Crystal record: CoRu2Ni2Si10 (Imm2)

CoRu2Ni2Si10 was built from Co3Ni2Si10 (Immm; itself made from CoSi2 by substitution) by replacing 66.7% of the Co by Ru in an ordered pattern.

PBE: plane-wave DFT (Quantum ESPRESSO), gave the structure
MACE-MPA-0: machine-learned potential, relaxed for itself

Computing times, on virtual CPUs of a shared server
Method | k-points | One run
PBE (Quantum ESPRESSO) | 8×8×8 | 5.6 min on 16 CPUs
MACE-MPA-0 | n/a | under 1 s on 1 CPU
One run is the wall time to compute the 15-atom cell from scratch, at fixed geometry with those k-points, plus any analysis of its bands, orbitals and charges, which differs between methods.

The density of states is a broadened average over interpolated bands, and can be 20% or more from the value at the Fermi level itself. The properties listed below are for a state with no moment on Co or Ni.

The crystal is orthorhombic (Imm2). Its primitive cell in fractional coordinates:
a, b, c = 3.827, 5.62, 10.301 Å; α, β, γ = 105.83°, 100.71°, 90°
Si 0.8022 0.0647 0.6044
Si 0.8022 0.5398 0.6044
Si 0.396 0.6505 0.7919
Si 0.396 0.1414 0.7919
Si 0.9993 0.2305 0.9986
Si 0.9993 0.768 0.9986
Si 0.6002 0.858 0.2004
Si 0.6002 0.3425 0.2004
Si 0.2024 0.4323 0.4049
Si 0.2024 0.9726 0.4049
Co 0.3017 0.3017 0.6033
Ru 0.4977 0.4977 0.9954
Ru 0.702 0.702 0.404
Ni 0.8981 0.8981 0.7962
Ni 0.1003 0.1003 0.2006

Property | PBE | MACE-MPA-0
Formation energy (eV/atom) | −0.361 | −0.384
Volume per atom (Å³) | 13.94 | 14.08
Bulk modulus (GPa) | n/a | 169
Density of states within 0.4 eV of E_F (states/eV per atom) | 0.37 | n/a

It has no band gap in PBE.

At 0 K, MACE-MPA-0 finds no imaginary vibration in a supercell of 60 atoms. Its PBE energy of mixing from Co3Ni2Si10 and Ru3Ni2Si10 in the Immm structure is +3 meV/atom.